Relaxed structures: CaIrGaAl

Films of CaIrGaAl with (001) faces were cut to different thicknesses. Each has the bulk's composition, and bare surfaces. Indices refer to the conventional cell of the ordered crystal (C2/m). The in-plane lattice was held at the bulk's, and all atoms relaxed.

CaIrGaAl (C2/m), relaxed in PBEsol:
{"group": "C2/m", "cell": {"a": 10.39, "b": 4.14, "c": 7.111, "beta": 90.63}, "sites": [["Al", "4i", 0.167, 0.5, 0.9415], ["Ca", "4i", 0.0619, 0, 0.2553], ["Ga", "4i", 0.1548, 0.5, 0.5547], ["Ir", "4i", 0.2151, 0, 0.7486]]}

The (001) surface of CaIrGaAl (C2/m), 7.1 Å film, relaxed in r2SCAN:
8
Lattice="4.1595 0 0 -2.0797 5.2994 0 0 0 19.3321" pbc="T T F"
Ga 0 3.557 6.644
Ca 0 0.687 7.72
Ir 2.08 3.115 7.823
Al 0 3.532 9.318
Al 2.08 1.928 10.015
Ir 0 2.345 11.51
Ca 2.08 4.773 11.612
Ga 2.08 1.903 12.688

The (001) surface of CaIrGaAl (C2/m), 7.1 Å film, relaxed in PBEsol:
8
Lattice="4.1396 0 0 -2.0698 5.1948 0 0 0 19.3321" pbc="T T F"
Ga 0 3.56 6.632
Ca 0 0.709 7.735
Ir 2.07 3.058 7.846
Al 0 3.539 9.323
Al 2.07 1.813 10.009
Ir 0 2.294 11.486
Ca 2.07 4.643 11.597
Ga 2.07 1.792 12.7

The (001) surface of CaIrGaAl (C2/m), 14.2 Å film, relaxed in r2SCAN:
16
Lattice="4.1595 0 0 -2.0797 5.2994 0 0 0 26.4421" pbc="T T F"
Ga 0 3.587 6.554
Ca 0 0.706 7.706
Ir 2.08 3.129 7.756
Al 0 3.534 9.223
Al 2.08 1.927 10.017
Ir 0 2.389 11.389
Ca 2.08 4.788 11.467
Ga 2.08 1.898 12.829
Ga 0 3.643 13.613
Ca 0 0.752 14.975
Ir 2.08 3.151 15.053
Al 0 3.613 16.425
Al 2.08 2.007 17.219
Ir 0 2.412 18.686
Ca 2.08 4.835 18.736
Ga 2.08 1.953 19.888

The (001) surface of CaIrGaAl (C2/m), 14.2 Å film, relaxed in PBEsol:
16
Lattice="4.1396 0 0 -2.0698 5.1948 0 0 0 26.4421" pbc="T T F"
Ga 0 3.547 6.566
Ca 0 0.716 7.757
Ir 2.07 3.071 7.78
Al 0 3.529 9.254
Al 2.07 1.834 10.023
Ir 0 2.341 11.405
Ca 2.07 4.67 11.479
Ga 2.07 1.804 12.836
Ga 0 3.627 13.606
Ca 0 0.76 14.963
Ir 2.07 3.09 15.037
Al 0 3.597 16.419
Al 2.07 1.901 17.188
Ir 0 2.36 18.662
Ca 2.07 4.715 18.685
Ga 2.07 1.884 19.876

The (001) surface of CaIrGaAl (C2/m), 21.3 Å film, relaxed in r2SCAN:
24
Lattice="4.1595 0 0 -2.0797 5.2994 0 0 0 33.5522" pbc="T T F"
Ga 0 3.561 6.549
Ca 0 0.691 7.692
Ir 2.08 3.115 7.749
Al 0 3.522 9.216
Al 2.08 1.936 10.008
Ir 0 2.389 11.389
Ca 2.08 4.784 11.459
Ga 2.08 1.839 12.788
Ga 0 3.688 13.588
Ca 0 0.763 14.949
Ir 2.08 3.149 14.986
Al 0 3.615 16.334
Al 2.08 2.005 17.218
Ir 0 2.471 18.566
Ca 2.08 4.858 18.603
Ga 2.08 1.933 19.964
Ga 0 3.782 20.764
Ca 0 0.837 22.093
Ir 2.08 3.232 22.163
Al 0 3.684 23.544
Al 2.08 2.098 24.336
Ir 0 2.505 25.803
Ca 2.08 4.929 25.86
Ga 2.08 2.059 27.003

The (001) surface of CaIrGaAl (C2/m), 21.3 Å film, relaxed in PBEsol:
24
Lattice="4.1396 0 0 -2.0698 5.1948 0 0 0 33.5522" pbc="T T F"
Ga 0 3.544 6.595
Ca 0 0.707 7.77
Ir 2.07 3.058 7.818
Al 0 3.536 9.286
Al 2.07 1.824 10.047
Ir 0 2.344 11.444
Ca 2.07 4.664 11.497
Ga 2.07 1.732 12.833
Ga 0 3.698 13.609
Ca 0 0.783 14.97
Ir 2.07 3.094 14.995
Al 0 3.625 16.357
Al 2.07 1.884 17.195
Ir 0 2.416 18.557
Ca 2.07 4.727 18.582
Ga 2.07 1.811 19.943
Ga 0 3.778 20.719
Ca 0 0.846 22.055
Ir 2.07 3.166 22.108
Al 0 3.686 23.505
Al 2.07 1.973 24.266
Ir 0 2.451 25.734
Ca 2.07 4.803 25.782
Ga 2.07 1.966 26.958
